Relaxed structures: Ba2ZnAsSb

In Ba2ZnAsSb, a fraction x of the Sb atoms was replaced by Bi. Every composition used one cell of 10 atoms with 2 of these sites, and the atoms and the lattice relaxed.

Ba2ZnAsSb (P21/m), relaxed in PBEsol (VASP):
{"group": "P2_1/m", "cell": {"a": 7.74, "b": 4.595, "c": 9.857, "beta": 106.0}, "sites": [["As", "2e", 0.1685, 0.25, 0.1718], ["Ba", "2e", 0.195, 0.75, 0.4003], ["Ba", "2e", 0.24, 0.75, 0.9649], ["Sb", "2e", 0.3263, 0.25, 0.6936], ["Zn", "2e", 0.4834, 0.25, 0.2665]]}

Ba4Zn2As2BiSb (Pm), relaxed in PBEsol (VASP):
{"group": "Pm", "cell": {"a": 7.771, "b": 4.632, "c": 9.884, "beta": 106.03}, "sites": [["As", "1a", 0.1654, 0, 0.1718], ["As", "1b", 0.8306, 0.5, 0.8275], ["Ba", "1a", 0.7587, 0, 0.0317], ["Ba", "1a", 0.806, 0, 0.602], ["Ba", "1b", 0.1999, 0.5, 0.4008], ["Ba", "1b", 0.2379, 0.5, 0.9654], ["Bi", "1b", 0.6792, 0.5, 0.3063], ["Sb", "1a", 0.3272, 0, 0.6952], ["Zn", "1a", 0.4789, 0, 0.265], ["Zn", "1b", 0.5162, 0.5, 0.7344]]}

Ba4Zn2As2BiSb (Pm), relaxed in r2SCAN (VASP):
{"group": "Pm", "cell": {"a": 7.919, "b": 4.676, "c": 10.098, "beta": 106.67}, "sites": [["As", "1a", 0.1724, 0, 0.1739], ["As", "1b", 0.8238, 0.5, 0.8252], ["Ba", "1a", 0.7641, 0, 0.0323], ["Ba", "1a", 0.804, 0, 0.6026], ["Ba", "1b", 0.2015, 0.5, 0.3999], ["Ba", "1b", 0.2326, 0.5, 0.965], ["Bi", "1b", 0.6804, 0.5, 0.3039], ["Sb", "1a", 0.3257, 0, 0.6977], ["Zn", "1a", 0.4823, 0, 0.2618], ["Zn", "1b", 0.5131, 0.5, 0.7378]]}

Ba2ZnAsBi (P21/m), relaxed in PBEsol (VASP):
{"group": "P2_1/m", "cell": {"a": 7.799, "b": 4.67, "c": 9.909, "beta": 106.03}, "sites": [["As", "2e", 0.1664, 0.25, 0.1724], ["Ba", "2e", 0.1993, 0.75, 0.3984], ["Ba", "2e", 0.2391, 0.75, 0.9685], ["Bi", "2e", 0.3217, 0.25, 0.695], ["Zn", "2e", 0.4794, 0.25, 0.264]]}

Ba2ZnAsBi (P21/m), relaxed in r2SCAN (VASP):
{"group": "P2_1/m", "cell": {"a": 7.94, "b": 4.714, "c": 10.129, "beta": 106.7}, "sites": [["As", "2e", 0.1737, 0.25, 0.1743], ["Ba", "2e", 0.201, 0.75, 0.3973], ["Ba", "2e", 0.2339, 0.75, 0.9679], ["Bi", "2e", 0.3197, 0.25, 0.6969], ["Zn", "2e", 0.4834, 0.25, 0.2611]]}
